Relaxed structures: VPtSe2Te2

In VPtSe2Te2, every V atom was replaced by Nb or Ta. Each began in the structure of VPtSe2Te2, and the atoms and the lattice relaxed within its symmetry.

VPtSe2Te2 (P2/m), spin-polarized, unstable to distortion according to a learned potential, relaxed in PBE+D3(BJ) (VASP):
{"group": "P2/m", "cell": {"a": 5.631, "b": 3.649, "c": 6.547, "beta": 90.46}, "sites": [["Pt", "1f", 0, 0.5, 0.5], ["Se", "2m", 0.2343, 0, 0.3297], ["Te", "2n", 0.2932, 0.5, 0.8315], ["V", "1a", 0, 0, 0]]}

NbPtSe2Te2 (P2/m), unstable to distortion according to a learned potential, relaxed in PBE+D3(BJ) (VASP):
{"group": "P2/m", "cell": {"a": 5.832, "b": 3.683, "c": 6.517, "beta": 90.09}, "sites": [["Nb", "1a", 0, 0, 0], ["Pt", "1f", 0, 0.5, 0.5], ["Se", "2m", 0.2358, 0, 0.3353], ["Te", "2n", 0.3031, 0.5, 0.8235]]}

TaPtSe2Te2 (P2/m), unstable to distortion according to a learned potential, relaxed in PBE+D3(BJ) (VASP):
{"group": "P2/m", "cell": {"a": 5.881, "b": 3.714, "c": 6.493, "beta": 90.28}, "sites": [["Pt", "1f", 0, 0.5, 0.5], ["Se", "2m", 0.233, 0, 0.6667], ["Ta", "1a", 0, 0, 0], ["Te", "2n", 0.2991, 0.5, 0.1763]]}

NbPtSe2Te2 (P2/m), held on the lattice of VPtSe2Te2, relaxed in PBE+D3(BJ) (VASP):
{"group": "P2/m", "cell": {"a": 5.631, "b": 3.649, "c": 6.548, "beta": 90.46}, "sites": [["Nb", "1a", 0, 0, 0], ["Pt", "1f", 0, 0.5, 0.5], ["Se", "2m", 0.243, 0, 0.3357], ["Te", "2n", 0.3095, 0.5, 0.8231]]}
